Crystal record: CaPd2PAs (P4mm)

This crystal was derived from SrPd2PAs (P4mm; itself made from BaPd2As2 by substitution) by replacing Sr by Ca.

We optimised the atoms and lattice with plane-wave PBE in VASP, keeping the symmetry. For comparison we relaxed it with the machine-learned potential SevenNet-l3i5.

Computing times, on virtual CPUs of a shared server
Method | k-points | One run
PBE (VASP) | 9×9×7 | 57 s on 1 CPU
SevenNet-l3i5 | n/a | under 1 s on 1 CPU
One run is the wall time to compute the 5-atom cell from scratch, at fixed geometry with those k-points, plus any analysis of its bands, orbitals and charges, which differs between methods.

The density of states is a broadened average over interpolated bands, and can be 20% or more from the value at the Fermi level itself. The formation energy's elemental references include orthorhombic P.

The crystal is tetragonal (P4mm). Its primitive cell in extended XYZ format, in Å:
5
Lattice="4.1821 0 0 0 4.1821 0 0 0 5.2717" pbc="T T T"
P 2.091 2.091 3.989
As 2.091 2.091 1.13
Ca 0 0 5.238
Pd 2.091 0 2.729
Pd 0 2.091 2.729

At 0 K, SevenNet-l3i5 finds no imaginary vibration in a supercell of 40 atoms.

Method | Formation energy (eV/atom) | Volume per atom (Å³) | Bulk modulus (GPa) | Density of states at E_F (states/eV per atom)
PBE | −0.760 | 18.44 | n/a | 0.38
SevenNet-l3i5 | −0.791 | 18.37 | 99 | n/a

It has no band gap in PBE.